Crystal record: HfVB4 (Immm)

This crystal was modelled from HfB2 (P6/mmm) by replacing 50% of the Hf by V in an ordered pattern.

How was it computed?
GPAW relaxed the cell in PBE, with GPAW's PBE PAW data sets, plane waves to 500 eV, Gaussian smearing of 0.1 eV. A copy was also relaxed with the machine-learned potential PET-OMAD-S.

Computing times, on virtual CPUs of a shared server
Method | k-points | One run
PBE (GPAW) | 12×12×12 | 3.6 min on 2 CPUs
MS2 (VASP) | 12×12×12 | not given
PET-OMAD-S | n/a | under 1 s on 1 CPU
One run is the wall time to compute the 6-atom cell from scratch, at fixed geometry with those k-points, plus any analysis of its bands, orbitals and charges, which differs between methods.

The plasma energy is the unscreened one, from the bands' slopes on the Fermi surface, which was sampled on a fine grid of its own, and not on the k-mesh. It is not the plasmon's energy, which is shifted by transitions between bands. Among metals that have been measured, Drude fits to optical data mostly come within 10% of such values for simple and noble metals. They are up to about 40% lower for transition metals and their compounds, and lower still for strongly correlated ones. The mean over directions is a root mean square. Spin-orbit coupling can matter with Hf: in tests on metals with 5d elements, it lowered the plasma energy by 5% typically and 17% at most. The product ρλ of resistivity and mean free path follows from the Fermi surface alone, which was sampled on a fine grid of its own, and not on the k-mesh. It assumes one mean free path λ for all electrons, and gives neither ρ nor λ by itself. The smaller it is, the less resistivity a thin film's or wire's surfaces add. As a guide to real films it is rough: among metals that have been measured, fits to resistivity against thickness match it for some, and are larger for most, at times tenfold. The mean over directions is a harmonic one. Spin-orbit coupling can matter with Hf: in tests on W and Pt, it raised ρλ by 10 to 25%.

Where are the atoms?
{"space_group": "Immm (No. 71)", "abc_angstrom": [3.084, 5.314, 6.618], "angles": [90, 90, 90], "sites": [["B", "8l", 0, 0.3339, 0.2526], ["V", "2a", 0, 0, 0], ["Hf", "2c", 0, 0, 0.5]]}

What does the calculation predict?
Property | PBE | PET-OMAD-S
Formation energy (eV/atom) | −0.794 | −0.859
Volume per atom (Å³) | 9.04 | 8.78
Drude plasma energy (mean over directions), in eV | 5.02 | n/a
Resistivity times mean free path, ρλ (mean over directions), in 10⁻¹⁶ Ω m² | 10.0 | n/a

It has no band gap in PBE, and the states at the Fermi level are mainly V d.

What is known of its stability?
At 0 K, PBE finds no imaginary vibration at the zone centre. Its PBE energy of mixing from HfB2 and VB2 in the P6/mmm structure is +75 meV/atom.